Crystal record: Co2NiAgAl4 (Cmmm)

The starting structure is that of CoNiAl2 (P4/mmm), with 1/2 of the Ni replaced by Ag in one ordered arrangement.

How was it computed?
We optimised the atoms and lattice with plane-wave r2SCAN in our DFT code, keeping the symmetry. We then ran the hybrid HSE06 (our DFT code) on the result. For comparison we relaxed it with PBEsol (our DFT code).

Computing times, on virtual CPUs of a shared AMD EPYC server
Method | k-points | One run
r2SCAN (our DFT code) | 8×8×14 | 82 s on 1 CPU
r2SCAN (VASP) | 8×8×14 | not given
PBEsol (our DFT code) | 8×8×14 | 52 s on 1 CPU
r2SCAN (our DFT code, second run) | 8×8×14 | 65 s on 1 CPU
HSE06 (our DFT code) | 8×8×13 | 42 s on 12 CPUs
One run is the wall time to compute the 8-atom cell from scratch, at fixed geometry with those k-points, plus any analysis of its bands, orbitals and charges, which differs between methods.

The properties listed below are for a state with no moment on Co or Ni. HSE06 tends to make a metal's bands too wide and its moments too large, so a GGA is often nearer to measurement. The density of states is a broadened average over interpolated bands, and can be 20% or more from the value at the Fermi level itself.

What does the calculation predict?
Property | Method and value
Formation energy (eV/atom) | r2SCAN gives −0.400, PBEsol gives −0.467
Volume per atom (Å³) | r2SCAN gives 12.57, PBEsol gives 12.52
Bulk modulus (GPa) | PBEsol gives 161
Density of states at E_F (states/eV per atom) | r2SCAN gives 0.45, HSE06 gives 0.33, PBEsol gives 0.48
Shear modulus (GPa) | PBEsol gives 73

It has no band gap in r2SCAN. It has none in HSE06 either. The force field EAM has no result, as it relaxes the parent to another structure.

What is known of its stability?
At 0 K, PBEsol finds no imaginary vibration at the zone centre.

Where are the atoms?
The crystal is orthorhombic (Cmmm). Its primitive cell in JSON:
{"lattice_angstrom": [[3.0074, -6.0016, 0.0], [3.0074, 6.0016, 0.0], [0.0, 0.0, 2.786]], "species": ["Al", "Al", "Al", "Al", "Co", "Co", "Ni", "Ag"], "fractional": [[0.3586, 0.0851, 0.0], [0.0851, 0.3586, 0.0], [0.9149, 0.6414, 0.0], [0.6414, 0.9149, 0.0], [0.2663, 0.7337, 0.5], [0.7337, 0.2663, 0.5], [0.0, 0.0, 0.5], [0.5, 0.5, 0.5]]}